Relaxed structures: In3AlAs4

In In3AlAs4, one Al atom in 6 (site 2 of 2) was replaced by Ti or Fe. All runs used one cell of 48 atoms, in which the atoms and the lattice relaxed.

In3AlAs4 (Cm), relaxed in HSE06:
{"group": "Cm", "cell": {"a": 7.347, "b": 4.242, "c": 27.844, "beta": 95.04}, "sites": [["Al", "2a", 0.0943, 0.5, 0.783], ["Al", "2a", 0.2182, 0.5, 0.1546], ["As", "2a", 0.1238, 0, 0.3713], ["As", "2a", 0.1238, 0.5, 0.8714], ["As", "2a", 0.2477, 0.5, 0.243], ["As", "2a", 0.2524, 0, 0.7572], ["As", "2a", 0.376, 0.5, 0.628], ["As", "2a", 0.3762, 0, 0.1288], ["As", "2a", 0.4998, 0, 0.4997], ["As", "2a", 0.4999, 0.5, 0.9997], ["In", "2a", 0.0921, 0, 0.2763], ["In", "2a", 0.2205, 0, 0.6615], ["In", "2a", 0.3443, 0.5, 0.533], ["In", "2a", 0.3444, 0, 0.0331], ["In", "2a", 0.4682, 0, 0.4046], ["In", "2a", 0.4682, 0.5, 0.9047]]}

In3AlAs4 (Cm), relaxed in PBEsol:
{"group": "Cm", "cell": {"a": 7.325, "b": 4.23, "c": 27.769, "beta": 95.03}, "sites": [["Al", "2a", 0.0943, 0.5, 0.7829], ["Al", "2a", 0.2181, 0.5, 0.1542], ["As", "2a", 0.1237, 0, 0.3712], ["As", "2a", 0.1238, 0.5, 0.8714], ["As", "2a", 0.2477, 0.5, 0.2429], ["As", "2a", 0.2524, 0, 0.7574], ["As", "2a", 0.376, 0.5, 0.6281], ["As", "2a", 0.3762, 0, 0.1288], ["As", "2a", 0.4998, 0, 0.4996], ["As", "2a", 0.4999, 0.5, 0.9997], ["In", "2a", 0.0921, 0, 0.2763], ["In", "2a", 0.2206, 0, 0.6618], ["In", "2a", 0.3444, 0.5, 0.5332], ["In", "2a", 0.3444, 0, 0.0332], ["In", "2a", 0.4683, 0, 0.4046], ["In", "2a", 0.4683, 0.5, 0.9048]]}

In3AlAs4 (Cm), relaxed in r2SCAN+rVV10:
{"group": "Cm", "cell": {"a": 7.316, "b": 4.224, "c": 27.744, "beta": 95.03}, "sites": [["Al", "2a", 0.2819, 0, 0.8455], ["Al", "2a", 0.4057, 0, 0.2171], ["As", "2a", 0.0001, 0, 0.0004], ["As", "2a", 0.0002, 0.5, 0.5004], ["As", "2a", 0.1237, 0.5, 0.8711], ["As", "2a", 0.124, 0, 0.372], ["As", "2a", 0.2476, 0.5, 0.2427], ["As", "2a", 0.2524, 0, 0.7571], ["As", "2a", 0.3762, 0.5, 0.6287], ["As", "2a", 0.3763, 0, 0.1287], ["In", "2a", 0.0317, 0, 0.0952], ["In", "2a", 0.0318, 0.5, 0.5953], ["In", "2a", 0.1556, 0.5, 0.9668], ["In", "2a", 0.1557, 0, 0.4669], ["In", "2a", 0.2794, 0.5, 0.3384], ["In", "2a", 0.4078, 0.5, 0.7236]]}

Ti substituting for Al (site 2 of 2) in In3AlAs4 (Cm), 1 in 6, spin-polarized, relaxed in HSE06:
48
Lattice="0.0044 -7.3686 0.007 6.3792 -3.6881 -0.007 2.0795 1.2006 27.6997" pbc="T T T"
As 4.233 -7.384 0.013
In 6.365 -8.615 0.915
In 4.233 -4.923 0.915
In 2.101 -1.244 0.919
As 6.366 -8.611 3.569
As 4.237 -4.923 3.569
As 2.108 -1.24 3.571
Al 2.113 -6.151 4.286
Al 6.364 -6.154 4.279
Al 4.236 -2.468 4.279
As 2.116 -6.15 6.739
As 6.367 -6.152 6.732
As 4.239 -2.466 6.732
In 6.365 -3.696 7.648
In 4.243 -7.379 7.655
In 2.114 -3.694 7.655
As 4.247 -7.376 10.289
As 2.117 -3.692 10.29
As 6.368 -3.694 10.283
In 6.372 -8.607 11.208
In 4.244 -4.921 11.208
In 2.117 -1.235 11.203
As 6.374 -8.604 13.845
As 4.247 -4.92 13.845
As 2.124 -1.231 13.838
In 2.12 -6.146 14.769
In 6.38 -6.145 14.755
In 4.245 -2.465 14.762
As 2.126 -6.152 17.406
As 6.396 -6.135 17.389
As 4.243 -2.456 17.399
In 4.276 -7.359 18.313
In 2.125 -3.701 18.335
In 6.365 -3.683 18.328
As 4.288 -7.353 20.955
As 2.109 -3.779 20.997
As 6.289 -3.657 20.99
Ti 2.09 -1.25 21.614
Al 6.34 -8.61 21.687
Al 4.225 -4.947 21.687
As 6.319 -8.63 24.145
As 4.197 -4.955 24.145
As 2.044 -1.277 24.131
In 2.065 -6.178 25.059
In 6.312 -6.184 25.084
In 4.189 -2.496 25.052
As 4.186 -2.496 27.689
As 8.439 -2.501 27.683

Ti substituting for Al (site 2 of 2) in In3AlAs4 (Cm), 1 in 6, spin-polarized, relaxed in PBEsol:
48
Lattice="0.0006 -7.3466 0.0007 6.362 -3.6738 -0.0007 2.1156 1.2215 27.6041" pbc="T T T"
In 6.362 -8.574 0.916
In 4.239 -4.897 0.916
In 2.122 -1.224 0.916
As 6.362 -8.573 3.558
As 4.24 -4.898 3.558
As 2.121 -1.224 3.558
Al 2.12 -6.123 4.261
Al 6.361 -6.123 4.257
Al 4.241 -2.45 4.26
As 2.12 -6.123 6.71
As 6.36 -6.124 6.707
As 4.24 -2.45 6.709
In 4.24 -7.348 7.627
In 2.119 -3.674 7.627
In 6.361 -3.675 7.626
As 4.24 -7.348 10.253
As 2.119 -3.674 10.253
As 6.36 -3.675 10.252
In 6.36 -8.573 11.166
In 4.239 -4.899 11.166
In 2.119 -1.226 11.167
As 6.36 -8.573 13.797
As 4.239 -4.899 13.797
As 2.12 -1.225 13.799
In 2.119 -6.122 14.711
In 6.36 -6.124 14.709
In 4.24 -2.451 14.71
As 2.119 -6.126 17.345
As 6.364 -6.122 17.342
As 4.237 -2.449 17.344
In 4.244 -7.345 18.261
In 2.119 -3.679 18.263
In 6.357 -3.673 18.262
As 4.255 -7.339 20.922
As 2.117 -3.695 20.925
As 6.342 -3.667 20.924
Al 6.358 -8.574 21.601
Al 4.237 -4.901 21.601
Ti 2.118 -1.226 21.563
As 2.115 -1.228 24.02
As 6.358 -8.574 24.055
As 4.237 -4.901 24.055
In 2.116 -6.116 24.979
In 6.349 -6.131 24.979
In 4.245 -2.457 24.979
As 6.36 -6.124 27.598
As 4.232 -2.45 27.598
As 2.115 1.217 27.598

Ti substituting for Al (site 2 of 2) in In3AlAs4 (Cm), 1 in 6, spin-polarized, relaxed in r2SCAN:
48
Lattice="0.0046 -7.3653 0.0077 6.3762 -3.6867 -0.0077 2.0735 1.1971 27.7011" pbc="T T T"
As 4.231 -7.381 0.012
In 6.362 -8.611 0.915
In 4.231 -4.921 0.915
In 2.1 -1.244 0.919
As 6.363 -8.608 3.571
As 4.235 -4.921 3.571
As 2.107 -1.239 3.573
Al 6.36 -6.152 4.277
Al 2.112 -6.149 4.286
Al 4.234 -2.467 4.278
As 6.363 -6.15 6.727
As 2.114 -6.148 6.736
As 4.236 -2.466 6.728
In 6.361 -3.695 7.648
In 4.24 -7.376 7.656
In 2.112 -3.693 7.656
As 4.242 -7.375 10.289
As 2.113 -3.692 10.29
As 6.362 -3.695 10.282
In 6.366 -8.605 11.209
In 4.239 -4.92 11.209
In 2.114 -1.235 11.204
As 6.367 -8.603 13.846
As 4.241 -4.92 13.846
As 2.12 -1.232 13.839
In 2.116 -6.145 14.773
In 6.374 -6.144 14.757
In 4.24 -2.466 14.765
As 2.124 -6.15 17.409
As 6.391 -6.134 17.39
As 4.239 -2.456 17.402
In 4.273 -7.357 18.32
In 2.122 -3.698 18.34
In 6.362 -3.683 18.333
As 4.271 -7.358 20.963
As 2.102 -3.772 21.004
As 6.287 -3.665 20.997
Ti 2.083 -1.253 21.61
Al 6.33 -8.609 21.689
Al 4.217 -4.949 21.689
As 6.312 -8.628 24.143
As 4.192 -4.956 24.143
As 2.041 -1.278 24.114
In 2.061 -6.179 25.06
In 6.311 -6.18 25.085
In 4.182 -2.496 25.052
As 4.178 -2.497 27.689
As 8.429 -2.504 27.681

Ti substituting for Al (site 2 of 2) in In3AlAs4 (Cm), 1 in 6, spin-polarized, relaxed in r2SCAN+rVV10:
48
Lattice="0.005 -7.337 0.0084 6.3515 -3.6728 -0.0084 2.0607 1.1897 27.593" pbc="T T T"
As 4.211 -7.355 0.014
In 6.334 -8.581 0.912
In 4.211 -4.904 0.912
In 2.087 -1.241 0.916
As 6.336 -8.577 3.557
As 4.215 -4.904 3.557
As 2.096 -1.237 3.56
Al 2.101 -6.127 4.267
Al 6.333 -6.13 4.257
Al 4.215 -2.46 4.259
As 2.104 -6.126 6.71
As 6.336 -6.128 6.701
As 4.217 -2.458 6.702
In 4.222 -7.349 7.628
In 2.102 -3.68 7.628
In 6.335 -3.682 7.619
As 4.227 -7.346 10.249
As 6.338 -3.681 10.242
As 2.105 -3.678 10.251
In 6.342 -8.572 11.167
In 4.222 -4.901 11.167
In 2.106 -1.23 11.161
As 6.344 -8.569 13.792
As 4.226 -4.901 13.792
As 2.114 -1.226 13.785
In 2.109 -6.12 14.717
In 6.351 -6.12 14.698
In 4.225 -2.456 14.709
As 2.118 -6.124 17.342
As 6.371 -6.108 17.321
As 4.226 -2.447 17.334
In 4.26 -7.327 18.246
In 2.117 -3.682 18.272
In 6.34 -3.669 18.263
As 4.25 -7.333 20.88
As 2.088 -3.762 20.925
As 6.256 -3.653 20.917
Ti 2.069 -1.252 21.517
Al 6.3 -8.578 21.603
Al 4.196 -4.935 21.603
As 2.025 -1.277 24.014
As 6.281 -8.598 24.051
As 4.169 -4.941 24.051
In 2.047 -6.162 24.961
In 6.28 -6.161 24.99
In 4.158 -2.49 24.953
As 4.153 -2.493 27.579
As 8.388 -2.5 27.57

Fe substituting for Al (site 2 of 2) in In3AlAs4 (Cm), 1 in 6, spin-polarized, relaxed in HSE06:
48
Lattice="0.0002 -7.354 0.0002 6.3687 -3.6771 -0.0002 2.1214 1.2248 27.6789" pbc="T T T"
In 6.369 -8.582 0.907
In 4.244 -4.902 0.907
In 2.124 -1.225 0.907
As 6.369 -8.581 3.559
As 4.245 -4.902 3.559
As 2.124 -1.225 3.559
Al 2.123 -6.128 4.275
Al 6.368 -6.129 4.272
Al 4.246 -2.452 4.275
As 2.123 -6.129 6.727
As 6.368 -6.129 6.725
As 4.245 -2.452 6.727
In 4.245 -7.354 7.65
In 2.122 -3.677 7.65
In 6.368 -3.678 7.649
As 4.245 -7.354 10.283
As 2.122 -3.677 10.283
As 6.368 -3.678 10.283
In 6.368 -8.58 11.206
In 4.245 -4.903 11.206
In 2.122 -1.226 11.206
As 6.368 -8.58 13.841
As 4.245 -4.903 13.841
As 2.123 -1.226 13.841
In 2.122 -6.128 14.766
In 6.368 -6.129 14.765
In 4.245 -2.452 14.765
As 2.122 -6.13 17.4
As 6.369 -6.128 17.4
As 4.244 -2.451 17.4
In 4.245 -7.355 18.331
In 2.122 -3.678 18.33
In 6.368 -3.678 18.33
As 4.256 -7.348 20.984
As 2.122 -3.69 20.984
As 6.357 -3.671 20.983
Fe 2.122 -1.226 21.608
Al 6.368 -8.58 21.661
Al 4.245 -4.903 21.661
As 6.367 -8.581 24.115
As 4.244 -4.904 24.115
As 2.121 -1.227 24.067
In 2.122 -6.131 25.024
In 6.369 -6.128 25.024
In 4.242 -2.451 25.024
As 6.371 -6.127 27.66
As 4.24 -2.45 27.66
As 2.121 1.22 27.66

Fe substituting for Al (site 2 of 2) in In3AlAs4 (Cm), 1 in 6, spin-polarized, relaxed in PBEsol:
48
Lattice="0.0003 -7.3192 0.0008 6.3385 -3.6599 -0.0008 2.1075 1.2167 27.5928" pbc="T T T"
In 6.338 -8.541 0.904
In 4.224 -4.879 0.904
In 2.113 -1.22 0.903
As 6.338 -8.541 3.548
As 4.224 -4.879 3.548
As 2.114 -1.219 3.548
Al 2.113 -6.1 4.255
Al 6.338 -6.1 4.25
Al 4.225 -2.44 4.254
As 2.111 -6.1 6.704
As 6.337 -6.101 6.7
As 4.224 -2.441 6.703
In 4.224 -7.32 7.629
In 2.111 -3.66 7.629
In 6.337 -3.662 7.629
As 4.223 -7.321 10.252
As 2.11 -3.66 10.253
As 6.336 -3.662 10.252
In 6.336 -8.541 11.177
In 4.223 -4.881 11.177
In 2.11 -1.221 11.18
As 6.336 -8.541 13.802
As 4.223 -4.881 13.802
As 2.112 -1.221 13.806
In 2.11 -6.099 14.734
In 6.335 -6.101 14.731
In 4.225 -2.443 14.734
As 2.112 -6.099 17.358
As 6.338 -6.1 17.354
As 4.225 -2.441 17.357
In 4.224 -7.32 18.298
In 2.111 -3.658 18.3
In 6.339 -3.662 18.3
As 4.186 -7.343 20.937
As 6.371 -3.686 20.941
As 2.107 -3.619 20.942
Fe 2.11 -1.222 21.512
Al 6.333 -8.543 21.575
Al 4.219 -4.883 21.575
As 2.107 -1.223 23.89
As 6.333 -8.542 24.031
As 4.22 -4.884 24.031
In 2.107 -6.131 24.939
In 6.358 -6.088 24.939
In 4.195 -2.43 24.938
As 6.337 -6.101 27.565
As 4.216 -2.441 27.564
As 2.107 1.212 27.564

Fe substituting for Al (site 2 of 2) in In3AlAs4 (Cm), 1 in 6, spin-polarized, relaxed in r2SCAN:
48
Lattice="0.0002 -7.3479 0.0002 6.3633 -3.6741 -0.0002 2.1194 1.2236 27.688" pbc="T T T"
In 6.363 -8.574 0.908
In 4.241 -4.898 0.908
In 2.122 -1.224 0.909
As 6.363 -8.574 3.563
As 4.241 -4.898 3.563
As 2.122 -1.224 3.563
Al 2.121 -6.123 4.276
Al 6.363 -6.124 4.273
Al 4.242 -2.45 4.275
As 2.121 -6.124 6.725
As 6.363 -6.124 6.723
As 4.242 -2.45 6.725
In 4.242 -7.348 7.653
In 2.12 -3.674 7.653
In 6.363 -3.675 7.652
As 4.242 -7.348 10.285
As 2.12 -3.674 10.285
As 6.363 -3.675 10.285
In 6.363 -8.573 11.211
In 4.242 -4.899 11.211
In 2.12 -1.225 11.212
As 6.363 -8.573 13.845
As 4.242 -4.899 13.845
As 2.121 -1.225 13.847
In 2.121 -6.123 14.774
In 6.362 -6.124 14.773
In 4.242 -2.45 14.774
As 2.12 -6.125 17.407
As 6.364 -6.123 17.407
As 4.24 -2.449 17.407
In 4.241 -7.349 18.343
In 2.12 -3.674 18.343
In 6.362 -3.675 18.342
As 4.24 -7.349 20.995
As 2.12 -3.673 20.995
As 6.364 -3.675 20.995
Fe 2.12 -1.225 21.614
Al 6.362 -8.573 21.667
Al 4.241 -4.899 21.667
As 2.119 -1.226 24.044
As 6.362 -8.574 24.119
As 4.241 -4.9 24.119
In 2.12 -6.135 25.032
In 6.371 -6.119 25.032
In 4.232 -2.445 25.032
As 6.365 -6.122 27.667
As 4.237 -2.448 27.667
As 2.119 1.219 27.667

Fe substituting for Al (site 2 of 2) in In3AlAs4 (Cm), 1 in 6, spin-polarized, relaxed in r2SCAN+rVV10:
48
Lattice="0.0003 -7.3189 0.0002 6.3383 -3.6597 -0.0002 2.1111 1.2188 27.5792" pbc="T T T"
In 6.338 -8.541 0.905
In 4.224 -4.879 0.905
In 2.114 -1.219 0.905
As 6.338 -8.54 3.549
As 4.224 -4.879 3.549
As 2.114 -1.219 3.549
Al 2.113 -6.099 4.256
Al 6.338 -6.1 4.253
Al 4.225 -2.44 4.256
As 2.112 -6.099 6.699
As 6.338 -6.1 6.696
As 4.225 -2.44 6.699
In 4.225 -7.319 7.625
In 2.112 -3.66 7.625
In 6.338 -3.661 7.624
As 4.225 -7.319 10.246
As 2.112 -3.66 10.245
As 6.338 -3.66 10.245
In 6.338 -8.539 11.168
In 4.225 -4.88 11.168
In 2.112 -1.22 11.17
As 6.338 -8.539 13.792
As 4.225 -4.88 13.792
As 2.112 -1.22 13.794
In 2.112 -6.099 14.717
In 6.337 -6.1 14.716
In 4.226 -2.441 14.717
As 2.112 -6.1 17.34
As 6.338 -6.1 17.339
As 4.224 -2.44 17.339
In 4.224 -7.32 18.272
In 2.112 -3.659 18.272
In 6.338 -3.661 18.272
As 4.221 -7.322 20.915
As 2.112 -3.656 20.915
As 6.341 -3.662 20.915
Fe 2.112 -1.221 21.522
Al 6.337 -8.54 21.58
Al 4.224 -4.88 21.58
As 2.111 -1.221 23.942
As 6.337 -8.54 24.025
As 4.224 -4.88 24.025
In 2.111 -6.112 24.934
In 6.347 -6.094 24.934
In 4.214 -2.435 24.934
As 6.34 -6.098 27.557
As 4.22 -2.439 27.557
As 2.111 1.214 27.557
